Crystal record: HgGeO3 (C2/m)

The starting structure is that of Al2O3 (C2/m), with Al replaced by equal parts of Hg and Ge in one ordered arrangement.

The geometry is from PBEsol (VASP, 520 eV cutoff) under symmetry constraints. Single-point runs followed with r2SCAN+rVV10 (VASP). Values from the machine-learned potential SevenNet-0 follow a separate relaxation.

Computing times, on virtual CPUs of a shared server
Method | k-points | One run
PBEsol (VASP) | 11×6×11 | 3.2 min on 4 CPUs
r2SCAN+rVV10 (VASP) | 11×6×11 | 7.3 min on 6 CPUs
SevenNet-0 | n/a | under 1 s on 1 CPU
One run is the wall time to compute the 10-atom cell from scratch, at fixed geometry with those k-points, plus any analysis of its bands, orbitals and charges, which differs between methods.

A machine-learned potential finds that this structure, once disturbed, distorts and gains at least 26 meV per atom. Spin-orbit coupling is left out of the properties listed below, though the crystal holds Hg.

{"space_group": "C2/m (No. 12)", "abc_angstrom": [14.427, 2.993, 5.78], "angles": [90, 102.98, 90], "sites": [["O", "4i", 0.1748, 0, 0.1204], ["O", "4i", 0.5482, 0, 0.3231], ["O", "4i", 0.1914, 0, 0.5689], ["Ge", "4i", 0.6728, 0, 0.3217], ["Hg", "4i", 0.0695, 0, 0.7791]]}

Hg has 4 O at 2.20 to 2.35 Å; Ge has 6 O at 1.80 to 2.04 Å.

Property | Method and value
Band gap (eV) | PBEsol gives 0.00, r2SCAN+rVV10 gives 0.22
Formation energy (eV/atom) | PBEsol gives −1.088, SevenNet-0 gives −1.017
Volume per atom (Å³) | PBEsol gives 12.16, SevenNet-0 gives 12.97
Bulk modulus (GPa) | SevenNet-0 gives 100

It has no band gap in PBEsol.

At 0 K, SevenNet-0 finds it unstable, with imaginary vibration at the zone centre (down to 81i cm⁻¹).